Relaxed structures: SrCaCuGe2Si

One point defect at a time was put into SrCaCuGe2Si: Sr vacancy; Ca-on-Sr antisite; Ge interstitial. The perfect cell has 24 atoms. Its lattice was held, and the atoms relaxed.

SrCaCuGe2Si (Fmmm), relaxed in r2SCAN+D3(BJ):
{"group": "Fmmm", "cell": {"a": 8.237, "b": 8.925, "c": 14.23}, "sites": [["Ca", "8f", 0.25, 0.25, 0.25], ["Cu", "8i", 0, 0, 0.3295], ["Ge", "16n", 0.2475, 0, 0.4123], ["Si", "8i", 0, 0, 0.1717], ["Sr", "8h", 0, 0.2476, 0]]}

A neutral Sr vacancy in SrCaCuGe2Si (Fmmm), 24-atom cell, relaxed in r2SCAN:
{"group": "Amm2", "cell": {"a": 8.274, "b": 14.298, "c": 9.02}, "sites": [["Ca", "8f", 0.2533, 0.2474, 0.2496], ["Cu", "4d", 0, 0.1712, 0.4995], ["Cu", "4e", 0.5, 0.1722, 0.0007], ["Ge", "8f", 0.2492, 0.0873, 0.5009], ["Ge", "8f", 0.2541, 0.0873, 0.0007], ["Si", "4d", 0, 0.1702, 0.9965], ["Si", "4e", 0.5, 0.1698, 0.4987], ["Sr", "2a", 0, 0, 0.25], ["Sr", "2a", 0, 0, 0.7498], ["Sr", "2b", 0.5, 0, 0.7511]]}

A neutral Sr vacancy in SrCaCuGe2Si (Fmmm), 24-atom cell, relaxed in PBEsol:
{"group": "Amm2", "cell": {"a": 8.234, "b": 14.245, "c": 8.868}, "sites": [["Ca", "8f", 0.2526, 0.2484, 0.2497], ["Cu", "4d", 0, 0.1711, 0.4997], ["Cu", "4e", 0.5, 0.1721, 0.0007], ["Ge", "8f", 0.2485, 0.0872, 0.4997], ["Ge", "8f", 0.255, 0.0872, 0.0021], ["Si", "4d", 0, 0.1702, 0.996], ["Si", "4e", 0.5, 0.1699, 0.4989], ["Sr", "2a", 0, 0, 0.2494], ["Sr", "2a", 0, 0, 0.7501], ["Sr", "2b", 0.5, 0, 0.7505]]}

A neutral Sr vacancy in SrCaCuGe2Si (Fmmm), 24-atom cell, relaxed in r2SCAN+D3(BJ):
{"group": "Amm2", "cell": {"a": 8.237, "b": 14.23, "c": 8.925}, "sites": [["Ca", "8f", 0.2531, 0.2479, 0.2496], ["Cu", "4d", 0, 0.1711, 0.4994], ["Cu", "4e", 0.5, 0.1722, 0.0013], ["Ge", "8f", 0.2494, 0.0872, 0.5001], ["Ge", "8f", 0.2543, 0.0872, 0.0018], ["Si", "4d", 0, 0.1701, 0.9966], ["Si", "4e", 0.5, 0.1696, 0.4976], ["Sr", "2a", 0, 0, 0.2501], ["Sr", "2a", 0, 0, 0.7496], ["Sr", "2b", 0.5, 0, 0.7514]]}

A neutral Ca-on-Sr antisite in SrCaCuGe2Si (Fmmm), 24-atom cell, relaxed in r2SCAN:
{"group": "Amm2", "cell": {"a": 8.274, "b": 14.298, "c": 9.02}, "sites": [["Ca", "2b", 0.5, 0, 0.2543], ["Ca", "8f", 0.2508, 0.2496, 0.7498], ["Cu", "4d", 0, 0.1705, 0.4984], ["Cu", "4e", 0.5, 0.1706, 0.0034], ["Ge", "8f", 0.2483, 0.0874, 0.4969], ["Ge", "8f", 0.2542, 0.0874, 0.0032], ["Si", "4d", 0, 0.1714, 0.0011], ["Si", "4e", 0.5, 0.1714, 0.4966], ["Sr", "2a", 0, 0, 0.2475], ["Sr", "2a", 0, 0, 0.7532], ["Sr", "2b", 0.5, 0, 0.7468]]}

A neutral Ca-on-Sr antisite in SrCaCuGe2Si (Fmmm), 24-atom cell, relaxed in PBEsol:
{"group": "Amm2", "cell": {"a": 8.234, "b": 14.245, "c": 8.868}, "sites": [["Ca", "2b", 0.5, 0, 0.2544], ["Ca", "8f", 0.2507, 0.2494, 0.7498], ["Cu", "4d", 0, 0.1704, 0.4983], ["Cu", "4e", 0.5, 0.1704, 0.0036], ["Ge", "8f", 0.2477, 0.0874, 0.4968], ["Ge", "8f", 0.2547, 0.0874, 0.0034], ["Si", "4d", 0, 0.1715, 0.0011], ["Si", "4e", 0.5, 0.1715, 0.4964], ["Sr", "2a", 0, 0, 0.2471], ["Sr", "2a", 0, 0, 0.7536], ["Sr", "2b", 0.5, 0, 0.7465]]}

A neutral Ca-on-Sr antisite in SrCaCuGe2Si (Fmmm), 24-atom cell, relaxed in r2SCAN+D3(BJ):
{"group": "Amm2", "cell": {"a": 8.237, "b": 14.23, "c": 8.925}, "sites": [["Ca", "2b", 0.5, 0, 0.2538], ["Ca", "8f", 0.2507, 0.2495, 0.7498], ["Cu", "4d", 0, 0.1704, 0.4984], ["Cu", "4e", 0.5, 0.1705, 0.0035], ["Ge", "8f", 0.2484, 0.0874, 0.4967], ["Ge", "8f", 0.2542, 0.0873, 0.0034], ["Si", "4d", 0, 0.1714, 0.0011], ["Si", "4e", 0.5, 0.1714, 0.4965], ["Sr", "2a", 0, 0, 0.2478], ["Sr", "2a", 0, 0, 0.7528], ["Sr", "2b", 0.5, 0, 0.7472]]}

A neutral Ge interstitial in SrCaCuGe2Si (Fmmm), 24-atom cell, relaxed in r2SCAN:
25
Lattice="-8.2735 0 0 0 -4.51 -7.1492 0 -4.51 7.1492" pbc="T T T"
Ge -6.243 -4.536 -5.857
Ge -2.196 -4.536 -5.857
Cu -4.219 -5.149 -4.678
Si -0.083 -4.678 -4.68
Ca -6.434 -2.506 -3.456
Ca -2.005 -2.506 -3.456
Ca -6.497 -6.755 -3.375
Ca -1.942 -6.755 -3.375
Si -4.219 -4.572 -2.442
Cu -0.083 -4.579 -2.345
Ge -6.277 -4.612 -1.154
Ge -2.162 -4.612 -1.154
Sr -4.219 -2.245 -0.288
Sr -4.219 -6.933 -0.148
Sr -0.083 -2.312 0.045
Sr -0.083 -6.877 0.108
Ge -6.21 -4.494 1.387
Ge -2.229 -4.494 1.387
Ge -4.219 -5.729 2.534
Cu -0.083 -4.547 2.476
Si -4.219 -3.28 2.484
Cu -4.219 -4.459 4.58
Si -0.083 -4.651 4.729
Ge -6.282 -4.594 5.906
Ge -2.157 -4.594 5.906

A neutral Ge interstitial in SrCaCuGe2Si (Fmmm), 24-atom cell, relaxed in PBEsol:
25
Lattice="-8.2344 0 0 0 -4.4338 -7.1227 0 -4.4338 7.1227" pbc="T T T"
Ge -6.199 -4.444 -5.832
Ge -2.2 -4.444 -5.832
Cu -4.2 -5.091 -4.671
Si -0.082 -4.605 -4.663
Ca -6.478 -6.652 -3.36
Ca -1.921 -6.652 -3.36
Ca -6.433 -2.449 -3.437
Ca -1.966 -2.449 -3.437
Si -4.2 -4.486 -2.457
Cu -0.082 -4.507 -2.334
Ge -6.249 -4.53 -1.157
Ge -2.15 -4.53 -1.157
Sr -4.2 -2.221 -0.285
Sr -4.2 -6.796 -0.151
Sr -0.082 -2.276 0.044
Sr -0.082 -6.757 0.105
Ge -6.178 -4.419 1.388
Ge -2.221 -4.419 1.388
Ge -4.2 -5.681 2.538
Cu -0.082 -4.471 2.461
Si -4.2 -3.191 2.48
Cu -4.2 -4.382 4.558
Si -0.082 -4.573 4.715
Ge -6.24 -4.517 5.886
Ge -2.159 -4.517 5.886

A neutral Ge interstitial in SrCaCuGe2Si (Fmmm), 24-atom cell, relaxed in r2SCAN+D3(BJ):
25
Lattice="-8.2374 0 0 0 -4.4623 -7.1151 0 -4.4623 7.1151" pbc="T T T"
Ge -6.216 -4.486 -5.83
Ge -2.186 -4.486 -5.83
Cu -4.201 -5.091 -4.659
Si -0.082 -4.627 -4.66
Ca -6.472 -6.686 -3.359
Ca -1.93 -6.686 -3.359
Ca -6.413 -2.474 -3.438
Ca -1.989 -2.474 -3.438
Si -4.201 -4.519 -2.434
Cu -0.082 -4.531 -2.332
Ge -6.248 -4.563 -1.149
Ge -2.154 -4.563 -1.149
Sr -4.201 -2.222 -0.285
Sr -4.201 -6.858 -0.149
Sr -0.082 -2.293 0.048
Sr -0.082 -6.798 0.107
Ge -6.181 -4.45 1.38
Ge -2.221 -4.45 1.38
Ge -4.201 -5.685 2.523
Cu -0.082 -4.501 2.462
Si -4.201 -3.239 2.472
Cu -4.201 -4.416 4.559
Si -0.082 -4.602 4.709
Ge -6.255 -4.545 5.879
Ge -2.147 -4.545 5.879
